Relaxed structures: K

In pure K, a fraction x of the K atoms was replaced by Ag. Every composition used one cell of 4 atoms, and the atoms and the lattice relaxed.

K (Fm-3m), relaxed in RPBE (GPAW):
{"group": "Fm-3m", "cell": {"a": 6.804}, "sites": [["K", "4a", 0, 0, 0]]}

K (Fm-3m), relaxed in r2SCAN+D4 (VASP):
{"group": "Fm-3m", "cell": {"a": 6.716}, "sites": [["K", "4a", 0, 0, 0]]}

K (Fm-3m), relaxed in LDA (SIESTA):
{"group": "Fm-3m", "cell": {"a": 6.11}, "sites": [["K", "4a", 0, 0, 0]]}

K3Ag (Pm-3m), unstable to distortion according to a learned potential, relaxed in PBE (VASP):
{"group": "Pm-3m", "cell": {"a": 5.786}, "sites": [["Ag", "1a", 0, 0, 0], ["K", "3c", 0, 0.5, 0.5]]}

K3Ag (Pm-3m), unstable to distortion according to a learned potential, relaxed in RPBE (GPAW):
{"group": "Pm-3m", "cell": {"a": 5.977}, "sites": [["Ag", "1a", 0, 0, 0], ["K", "3c", 0, 0.5, 0.5]]}

KAg (P4/mmm), relaxed in PBE (VASP):
{"group": "P4/mmm", "cell": {"a": 4.107, "c": 4.175}, "sites": [["Ag", "1a", 0, 0, 0], ["K", "1d", 0.5, 0.5, 0.5]]}

KAg (P4/mmm), relaxed in RPBE (GPAW):
{"group": "P4/mmm", "cell": {"a": 4.26, "c": 4.305}, "sites": [["Ag", "1a", 0, 0, 0], ["K", "1d", 0.5, 0.5, 0.5]]}

KAg (P4/mmm), relaxed in r2SCAN+D4 (VASP):
{"group": "P4/mmm", "cell": {"a": 3.993, "c": 4.071}, "sites": [["Ag", "1a", 0, 0, 0], ["K", "1d", 0.5, 0.5, 0.5]]}

KAg (P4/mmm), relaxed in LDA (SIESTA):
{"group": "P4/mmm", "cell": {"a": 3.643, "c": 4.095}, "sites": [["Ag", "1a", 0, 0, 0], ["K", "1d", 0.5, 0.5, 0.5]]}

KAg3 (Pm-3m), unstable to distortion according to a learned potential, relaxed in PBE (VASP):
{"group": "Pm-3m", "cell": {"a": 4.53}, "sites": [["Ag", "3d", 0, 0, 0.5], ["K", "1b", 0.5, 0.5, 0.5]]}

KAg3 (Pm-3m), unstable to distortion according to a learned potential, relaxed in RPBE (GPAW):
{"group": "Pm-3m", "cell": {"a": 4.653}, "sites": [["Ag", "3d", 0, 0, 0.5], ["K", "1b", 0.5, 0.5, 0.5]]}

Ag (Fm-3m), relaxed in RPBE (GPAW):
{"group": "Fm-3m", "cell": {"a": 4.207}, "sites": [["Ag", "4a", 0, 0, 0]]}

Ag (Fm-3m), relaxed in r2SCAN+D4 (VASP):
{"group": "Fm-3m", "cell": {"a": 4.088}, "sites": [["Ag", "4a", 0, 0, 0]]}
